Computed properties of LaCoGe2Si (I4mm)

This crystal was modelled from LaPdGe2Si (I4mm) by replacing Pd by Co.

Method
Our DFT code relaxed the cell in r2SCAN, with our DFT code's soft PAW datasets, plane waves to 500 eV, Gaussian smearing of 0.1 eV. That geometry also served for the hybrid HSE06 (our DFT code) and the hybrid HISS+SOC (our DFT code). A copy was also relaxed with PBEsol (our DFT code).

Computing times, on virtual CPUs of a shared AMD EPYC server
Method | k-points | One run
r2SCAN (our DFT code) | 9×9×9 | 56 s on 1 CPU
r2SCAN (VASP) | 9×9×9 | not given
PBEsol (our DFT code) | 9×9×9 | 29 s on 1 CPU
MS-PBEl (VASP) | 9×9×9 | not given
SCAN (VASP) | 9×9×9 | not given
HISS+SOC (our DFT code) | 9×9×9 | 5.9 min on 16 CPUs
HSE06 (our DFT code) | 9×9×9 | 46 s on 8 CPUs
One run is the wall time to compute the 5-atom cell from scratch, at fixed geometry with those k-points, plus any analysis of its bands, orbitals and charges, which differs between methods.

The properties listed below are for a state with no moment on Co. HSE06 tends to make a metal's bands too wide and its moments too large, so a GGA is often nearer to measurement. HISS+SOC tends to make a metal's bands too wide and its moments too large, so a GGA is often nearer to measurement. HISS is a doubly range-separated hybrid on PBE, with exact exchange only at middle range. The density of states is a broadened average over interpolated bands, and can be 20% or more from the value at the Fermi level itself.

Structure
The crystal is tetragonal, I4mm (No. 107), with a = 4.306 Å, c = 9.688 Å. Its sites are Si 2a (0, 0, 0.421); Ge 4b (0, 1/2, 0.252); Co 2a (0, 0, 0.650); La 2a (0, 0, 0.994).

Properties
Formation energy (eV/atom): r2SCAN gives −0.577, PBEsol gives −0.698
Volume per atom (Å³): r2SCAN gives 17.97, PBEsol gives 17.52
Density of states within 0.4 eV of E_F (states/eV per atom): r2SCAN gives 0.36, HSE06 gives 0.28, PBEsol gives 0.38, HISS+SOC gives 0.25

It has no band gap in r2SCAN. It has none in HISS+SOC or HSE06 either.

Stability
At 0 K, PBEsol finds no imaginary vibration at the zone centre.